Relaxed structures: ScGaO3

In ScGaO3, every Ga atom was replaced by Al, In or Bi. Each began in the structure of ScGaO3, and the atoms and the lattice relaxed within its symmetry.

ScInO3 (R32), held on the lattice of ScGaO3, relaxed in PBEsol (Quantum ESPRESSO):
{"group": "R32", "cell": {"a": 5.142, "c": 13.9}, "sites": [["In", "6c", 0, 0, 0.1077], ["O", "9d", 0, 0.6931, 0], ["O", "9e", 0, 0.2859, 0.5], ["Sc", "6c", 0, 0, 0.3929]]}
